Relaxed structures: Hf3TiS8

In a sheet of Hf3TiS8, a fraction x of the Hf atoms was replaced by Zr. Every composition used one cell of 12 atoms with 3 of these sites, and the atoms and the in-plane lattice relaxed.

A sheet of Hf3TiS8, relaxed in r2SCAN (VASP):
12
Lattice="6.2139 0 0 0 7.1823 0 0 0 15.941" pbc="T T F"
S 1.027 3.591 6.524
S 1.103 0 6.555
S 4.112 1.74 6.557
S 4.112 5.442 6.557
Ti 3.107 0 7.971
Hf 0 1.779 7.971
Hf 3.107 3.591 7.971
Hf 0 5.404 7.971
S 5.111 0 9.386
S 2.102 1.74 9.384
S 5.187 3.591 9.417
S 2.102 5.442 9.384

A sheet of Hf3TiS8, relaxed in PBEsol (VASP):
12
Lattice="6.1231 0 0 0 7.081 0 0 0 15.941" pbc="T T F"
S 1.092 0 6.54
S 4.049 1.711 6.544
S 1.012 3.54 6.506
S 4.049 5.37 6.544
Ti 3.062 0 7.971
Hf 0 1.752 7.971
Hf 3.062 3.54 7.971
Hf 0 5.329 7.971
S 5.031 0 9.401
S 2.074 1.711 9.397
S 5.111 3.54 9.435
S 2.074 5.37 9.397

A sheet of Hf2ZrTiS8, relaxed in r2SCAN (VASP):
12
Lattice="6.2378 0 0 0 7.2086 0 0 0 15.9383" pbc="T T F"
S 1.041 3.586 6.519
S 1.118 0.018 6.551
S 4.132 1.748 6.559
S 4.105 5.463 6.554
Hf 0 1.789 7.969
Hf 3.119 3.595 7.969
Zr 0 5.427 7.969
Ti 3.119 7.207 7.969
S 5.12 0.018 9.387
S 2.106 1.748 9.379
S 5.196 3.586 9.419
S 2.133 5.463 9.385

A sheet of Hf2ZrTiS8, relaxed in PBEsol (VASP):
12
Lattice="6.1423 0 0 0 7.1016 0 0 0 15.9383" pbc="T T F"
S 1.105 0.015 6.537
S 4.065 1.717 6.545
S 1.024 3.535 6.502
S 4.041 5.386 6.541
Hf 0 1.762 7.969
Hf 3.071 3.543 7.969
Zr 0 5.349 7.969
Ti 3.071 7.099 7.969
S 5.038 0.015 9.401
S 2.077 1.717 9.393
S 5.118 3.535 9.437
S 2.101 5.386 9.398

A sheet of HfZr2TiS8, relaxed in r2SCAN (VASP):
12
Lattice="6.258 0 0 0 7.2372 0 0 0 15.9412" pbc="T T F"
S 1.021 3.6 6.517
S 1.123 0.018 6.555
S 4.155 1.736 6.558
S 4.127 5.503 6.552
Hf 0 1.793 7.971
Zr 3.129 3.608 7.971
Zr 0 5.453 7.971
Ti 3.129 7.234 7.971
S 5.135 0.018 9.386
S 2.103 1.736 9.384
S 5.237 3.6 9.424
S 2.131 5.503 9.389

A sheet of HfZr2TiS8, relaxed in PBEsol (VASP):
12
Lattice="6.159 0 0 0 7.1254 0 0 0 15.9412" pbc="T T F"
S 1.109 0.015 6.541
S 4.084 1.709 6.544
S 1.007 3.547 6.501
S 4.06 5.422 6.54
Hf 0 1.765 7.971
Zr 3.079 3.55 7.971
Zr 0 5.369 7.971
Ti 3.079 7.118 7.971
S 5.05 0.015 9.401
S 2.075 1.709 9.397
S 5.152 3.547 9.44
S 2.099 5.422 9.401

A sheet of Zr3TiS8, relaxed in r2SCAN (VASP):
12
Lattice="6.282 0 0 0 7.263 0 0 0 15.9442" pbc="T T F"
S 1.036 3.631 6.515
S 1.139 0 6.554
S 4.147 1.741 6.557
S 4.147 5.522 6.557
Ti 3.141 0 7.972
Zr 0 1.795 7.972
Zr 3.141 3.631 7.972
Zr 0 5.468 7.972
S 5.143 0 9.39
S 2.135 1.741 9.388
S 5.247 3.631 9.429
S 2.135 5.522 9.388

A sheet of Zr3TiS8, relaxed in PBEsol (VASP):
12
Lattice="6.1783 0 0 0 7.1463 0 0 0 15.9442" pbc="T T F"
S 1.121 0 6.54
S 4.076 1.711 6.544
S 1.019 3.573 6.5
S 4.076 5.435 6.544
Ti 3.089 0 7.972
Zr 0 1.766 7.972
Zr 3.089 3.573 7.972
Zr 0 5.38 7.972
S 5.057 0 9.404
S 2.102 1.711 9.4
S 5.159 3.573 9.445
S 2.102 5.435 9.4
